CdZrTa2O8 (Cm)

The starting structure is that of LaTaO4 (Cmc2_1), with La replaced by equal parts of Cd and Zr in one ordered arrangement.

How was it computed?
Structure relaxed by PBE in the program Quantum ESPRESSO. Also run on that structure: the hybrid HSE06@PBE (GPAW). Relaxed separately: the machine-learned potential SevenNet-0+D3(BJ).

Computing times, on virtual CPUs of a shared server
Method | k-points | One run
PBE (Quantum ESPRESSO) | 6×6×4 | 4.6 min on 8 CPUs
TPSS (VASP) | 6×6×4 | not given
HSE06@PBE (GPAW) | 4×4×3 | not given
SevenNet-0+D3(BJ) | n/a | under 1 s on 1 CPU
One run is the wall time to compute the 12-atom cell from scratch, at fixed geometry with those k-points, plus any analysis of its bands, orbitals and charges, which differs between methods.

A machine-learned potential finds that this structure, once disturbed, distorts and gains at least 53 meV per atom.

Where are the atoms?
The crystal is monoclinic (Cm). Its primitive cell in fractional coordinates:
a, b, c = 8.133, 8.133, 5.411 Å; α, β, γ = 88.59°, 88.59°, 26.85°
O 0.1 0.1 0.772
O 0.8909 0.8909 0.2999
O 0.5145 0.5145 0.0293
O 0.4899 0.4899 0.5149
O 0.3005 0.3005 0.4742
O 0.7051 0.7051 0.9254
O 0.3416 0.3416 0.9278
O 0.6768 0.6768 0.4489
Zr 0.7907 0.7907 0.6495
Cd 0.195 0.195 0.1658
Ta 0.4123 0.4123 0.2118
Ta 0.5828 0.5828 0.7138

Zr has 7 O at 1.99 to 2.56 Å; Ta has 6 O at 1.84 to 2.27 Å; Cd has 7 O at 2.30 to 2.64 Å.

What does the calculation predict?
Method | Band gap (eV) | Formation energy (eV/atom) | Volume per atom (Å³)
PBE | 3.26 | −2.621 | 13.47
HSE06@PBE | 4.90 | n/a | n/a
SevenNet-0+D3(BJ) | n/a | −2.663 | 13.13

In PBE the gap is indirect; the valence edge is mainly O p.

What is known of its stability?
At 0 K, SevenNet-0+D3(BJ) finds it unstable against strain.